CaCd5 (P6/mmm)

CaCd5 was built from CaAu5 (P6/mmm) by replacing Au by Cd.

The geometry is from r2SCAN (our DFT code, 500 eV cutoff) under symmetry constraints. Values from PBEsol (our DFT code) follow a separate relaxation.

Computing times, on virtual CPUs of a shared AMD EPYC server
Method | k-points | One run
r2SCAN (our DFT code) | 7×7×8 | 40 s on 1 CPU
PBEsol (our DFT code) | 7×7×8 | 24 s on 1 CPU
r2SCAN+SOC (VASP) | 7×7×8 | not given
MS-B86bl (VASP) | 7×7×8 | not given
HSE06 (our DFT code) | 6×6×7 | 40 s on 6 CPUs
One run is the wall time to compute the 6-atom cell from scratch, at fixed geometry with those k-points, plus any analysis of its bands, orbitals and charges, which differs between methods.

The plasma energy is the unscreened one, from the bands' slopes on the Fermi surface, which was sampled on a fine grid of its own, and not on the k-mesh. It is not the plasmon's energy, which is shifted by transitions between bands. Among metals that have been measured, Drude fits to optical data mostly come within 10% of such values for simple and noble metals. They are up to about 40% lower for transition metals and their compounds, and lower still for strongly correlated ones. The mean over directions is a root mean square. The product ρλ of resistivity and mean free path follows from the Fermi surface alone, which was sampled on a fine grid of its own, and not on the k-mesh. It assumes one mean free path λ for all electrons, and gives neither ρ nor λ by itself. The smaller it is, the less resistivity a thin film's or wire's surfaces add. As a guide to real films it is rough: among metals that have been measured, fits to resistivity against thickness match it for some, and are larger for most, at times tenfold. The mean over directions is a harmonic one.

Property | Method and value
Formation energy (eV/atom) | r2SCAN gives −0.197, PBEsol gives −0.186
Volume per atom (Å³) | r2SCAN gives 23.96, PBEsol gives 23.24
Drude plasma energy (mean over directions), in eV | r2SCAN gives 5.68, PBEsol gives 5.67
Resistivity times mean free path, ρλ (mean over directions), in 10⁻¹⁶ Ω m² | r2SCAN gives 15.0, PBEsol gives 14.3

It has no band gap in r2SCAN. It has none in HSE06 either.

At 0 K, PBEsol finds an imaginary vibration in a supercell of 72 atoms, which may only come from too few k-points.

The crystal is hexagonal (P6/mmm). Its primitive cell in extended XYZ format, in Å:
6
Lattice="5.8971 0 0 -2.9485 5.107 0 0 0 4.7736" pbc="T T T"
Ca 0 0 0
Cd 0 3.405 0
Cd 2.949 1.702 0
Cd 2.949 0 2.387
Cd 1.474 2.553 2.387
Cd -1.474 2.553 2.387